Orthorhombic TaNbSe5 from first principles

This crystal was modelled from TaNbO5 (Cmcm; itself made from Ta2O5 by substitution) by replacing O by Se.

How was it computed?
We optimised the atoms and lattice with plane-wave PBE in VASP, keeping the symmetry.

Computing times, on virtual CPUs of a shared server
Method | k-points | One run
PBE (VASP) | 5×5×4 | 3.4 min on 16 CPUs
r2SCAN+rVV10 (VASP) | 5×5×4 | 9.7 min on 16 CPUs
HSE03 (VASP) | 3×3×2 | 13 min on 16 CPUs
One run is the wall time to compute the 14-atom cell from scratch, at fixed geometry with those k-points, plus any analysis of its bands, orbitals and charges, which differs between methods.

A machine-learned potential finds that this structure, once disturbed, distorts and gains at least 145 meV per atom. The density of states is a broadened average over interpolated bands, and can be 20% or more from the value at the Fermi level itself.

Where are the atoms?
{"space_group": "Cmcm (No. 63)", "abc_angstrom": [9.672, 11.984, 9.692], "angles": [90, 90, 90], "sites": [["Se", "4c", 0, 0.7491, 0.25], ["Se", "8g", 0.2488, 0.4986, 0.25], ["Se", "4b", 0, 0.5, 0], ["Se", "4a", 0, 0, 0], ["Nb", "4c", 0, 0.0492, 0.75], ["Ta", "4c", 0, 0.5493, 0.25]]}

What does the calculation predict?
Method | Formation energy (eV/atom) | Volume per atom (Å³) | Density of states within 0.4 eV of E_F (states/eV per atom)
PBE | −0.297 | 40.12 | 0.53

It has no band gap in PBE, and the states at the Fermi level are mainly Se p, Nb d and Ta d. Local-orbital vdW-DF-cx in the program SIESTA disagrees on the formation energy, giving −0.136 eV/atom. The machine-learned potential MACE-MPA-0 has no result, as it relaxes the crystal to another structure.